Relaxed structures: TiPd5Si

In TiPd5Si, every Ti atom was replaced by V, Nb or Ta. Each began in the structure of TiPd5Si, and the atoms and the lattice relaxed within its symmetry.

TiPd5Si (P4/mmm), relaxed in PBEsol (our DFT code):
{"group": "P4/mmm", "cell": {"a": 3.906, "c": 6.733}, "sites": [["Pd", "1c", 0.5, 0.5, 0], ["Pd", "4i", 0, 0.5, 0.2852], ["Si", "1d", 0.5, 0.5, 0.5], ["Ti", "1a", 0, 0, 0]]}

TiPd5Si (P4/mmm), relaxed in r2SCAN+D3(BJ)-ATM (our DFT code):
{"group": "P4/mmm", "cell": {"a": 3.916, "c": 6.761}, "sites": [["Pd", "1c", 0.5, 0.5, 0], ["Pd", "4i", 0, 0.5, 0.286], ["Si", "1d", 0.5, 0.5, 0.5], ["Ti", "1a", 0, 0, 0]]}

TiPd5Si (P4/mmm), relaxed in HSE06 (our DFT code):
{"group": "P4/mmm", "cell": {"a": 3.921, "c": 6.754}, "sites": [["Pd", "1c", 0.5, 0.5, 0], ["Pd", "4i", 0, 0.5, 0.2859], ["Si", "1d", 0.5, 0.5, 0.5], ["Ti", "1a", 0, 0, 0]]}

TiPd5Si (P4/mmm), relaxed in optB88-vdW (CP2K):
{"group": "P4/mmm", "cell": {"a": 3.962, "c": 6.858}, "sites": [["Pd", "1c", 0.5, 0.5, 0], ["Pd", "4i", 0, 0.5, 0.2843], ["Si", "1d", 0.5, 0.5, 0.5], ["Ti", "1a", 0, 0, 0]]}

VPd5Si (P4/mmm), spin-polarized, relaxed in PBEsol (our DFT code):
{"group": "P4/mmm", "cell": {"a": 3.882, "c": 6.736}, "sites": [["Pd", "1c", 0.5, 0.5, 0], ["Pd", "4i", 0, 0.5, 0.2847], ["Si", "1d", 0.5, 0.5, 0.5], ["V", "1a", 0, 0, 0]]}

VPd5Si (P4/mmm), spin-polarized, relaxed in r2SCAN+D3(BJ)-ATM (our DFT code):
{"group": "P4/mmm", "cell": {"a": 3.898, "c": 6.784}, "sites": [["Pd", "1c", 0.5, 0.5, 0], ["Pd", "4i", 0, 0.5, 0.2873], ["Si", "1d", 0.5, 0.5, 0.5], ["V", "1a", 0, 0, 0]]}

NbPd5Si (P4/mmm), relaxed in PBEsol (our DFT code):
{"group": "P4/mmm", "cell": {"a": 3.921, "c": 6.831}, "sites": [["Nb", "1a", 0, 0, 0], ["Pd", "1c", 0.5, 0.5, 0], ["Pd", "4i", 0, 0.5, 0.288], ["Si", "1d", 0.5, 0.5, 0.5]]}

NbPd5Si (P4/mmm), relaxed in r2SCAN+D3(BJ)-ATM (our DFT code):
{"group": "P4/mmm", "cell": {"a": 3.931, "c": 6.864}, "sites": [["Nb", "1a", 0, 0, 0], ["Pd", "1c", 0.5, 0.5, 0], ["Pd", "4i", 0, 0.5, 0.289], ["Si", "1d", 0.5, 0.5, 0.5]]}

TaPd5Si (P4/mmm), relaxed in PBEsol (our DFT code):
{"group": "P4/mmm", "cell": {"a": 3.924, "c": 6.817}, "sites": [["Pd", "1c", 0.5, 0.5, 0], ["Pd", "4i", 0, 0.5, 0.2869], ["Si", "1d", 0.5, 0.5, 0.5], ["Ta", "1a", 0, 0, 0]]}

TaPd5Si (P4/mmm), relaxed in r2SCAN+D3(BJ)-ATM (our DFT code):
{"group": "P4/mmm", "cell": {"a": 3.933, "c": 6.843}, "sites": [["Pd", "1c", 0.5, 0.5, 0], ["Pd", "4i", 0, 0.5, 0.2875], ["Si", "1d", 0.5, 0.5, 0.5], ["Ta", "1a", 0, 0, 0]]}

TaPd5Si (P4/mmm), relaxed in HSE06 (our DFT code):
{"group": "P4/mmm", "cell": {"a": 3.93, "c": 6.867}, "sites": [["Pd", "1c", 0.5, 0.5, 0], ["Pd", "4i", 0, 0.5, 0.2879], ["Si", "1d", 0.5, 0.5, 0.5], ["Ta", "1a", 0, 0, 0]]}

TaPd5Si (P4/mmm), relaxed in optB88-vdW (CP2K):
{"group": "P4/mmm", "cell": {"a": 3.98, "c": 6.931}, "sites": [["Pd", "1c", 0.5, 0.5, 0], ["Pd", "4i", 0, 0.5, 0.2853], ["Si", "1d", 0.5, 0.5, 0.5], ["Ta", "1a", 0, 0, 0]]}

VPd5Si (P4/mmm), held on the lattice of TiPd5Si, spin-polarized, relaxed in r2SCAN (our DFT code):
{"group": "P4/mmm", "cell": {"a": 3.927, "c": 6.779}, "sites": [["Pd", "1c", 0.5, 0.5, 0], ["Pd", "4i", 0, 0.5, 0.2872], ["Si", "1d", 0.5, 0.5, 0.5], ["V", "1a", 0, 0, 0]]}

VPd5Si (P4/mmm), held on the lattice of TiPd5Si, spin-polarized, relaxed in PBEsol (our DFT code):
{"group": "P4/mmm", "cell": {"a": 3.906, "c": 6.733}, "sites": [["Pd", "1c", 0.5, 0.5, 0], ["Pd", "4i", 0, 0.5, 0.2846], ["Si", "1d", 0.5, 0.5, 0.5], ["V", "1a", 0, 0, 0]]}

VPd5Si (P4/mmm), held on the lattice of TiPd5Si, spin-polarized, relaxed in r2SCAN+D3(BJ)-ATM (our DFT code):
{"group": "P4/mmm", "cell": {"a": 3.916, "c": 6.761}, "sites": [["Pd", "1c", 0.5, 0.5, 0], ["Pd", "4i", 0, 0.5, 0.2872], ["Si", "1d", 0.5, 0.5, 0.5], ["V", "1a", 0, 0, 0]]}
